Computed properties of CsNa5S6 (Amm2)

This crystal was modelled from KNa5S6 (Amm2; itself made from NaS by substitution) by replacing K by Cs.

LDA: plane-wave DFT (VASP), gave the structure
HSE06@PBE: hybrid DFT (GPAW), at the LDA geometry
PET-MAD-S 1.6: machine-learned potential, relaxed for itself
LAK: meta-GGA DFT (VASP), at the LDA geometry

Computing times, on virtual CPUs of a shared server
Method | k-points | One run
LDA (VASP) | 5×4×4 | not given
LAK (VASP) | 5×4×4 | not given
HSE06@PBE (GPAW) | 3×2×2 | 97 s on 2 CPUs
PET-MAD-S 1.6 | n/a | under 1 s on 1 CPU
One run is the wall time to compute the 12-atom cell from scratch, at fixed geometry with those k-points, plus any analysis of its bands, orbitals and charges, which differs between methods.

The formation energy's elemental references include the S8 molecule. In LDA, the valence edge lies off the points of symmetry and was only roughly located, which at times puts the hole mass 10% or more off.

Orthorhombic, Amm2 (No. 38), with a = 5.235 Å, b = 13.536 Å, c = 7.993 Å
Na 4d (0, 0.3442, 0.341), 4e (1/2, 0.1760, 0.181), 2b (1/2, 0, 0.644)
S 4c (0.298, 0, 0.962), 8f (0.205, 0.3160, 0.019)
Cs 2a (0, 0, 0.310)

Cs has 6 S at 3.18 to 3.19 Å; Na has 6 S at 2.75 to 3.14 Å.

Property | Method and value
Band gap (eV) | LDA gives 0.67, HSE06@PBE gives 1.84, LAK gives 1.45
Formation energy (eV/atom) | LDA gives −0.894, PET-MAD-S 1.6 gives −0.986
Volume per atom (Å³) | LDA gives 23.60, PET-MAD-S 1.6 gives 26.13
Harmonic-mean electron mass (m_e) | LDA gives 0.349
Harmonic-mean hole mass (m_e) | LDA gives 1.12

In LDA the gap is indirect; the valence edge is mainly S p; the conduction edge is mainly S p and S s.

At 0 K, PET-MAD-S 1.6 finds a vibration that is very soft or unstable.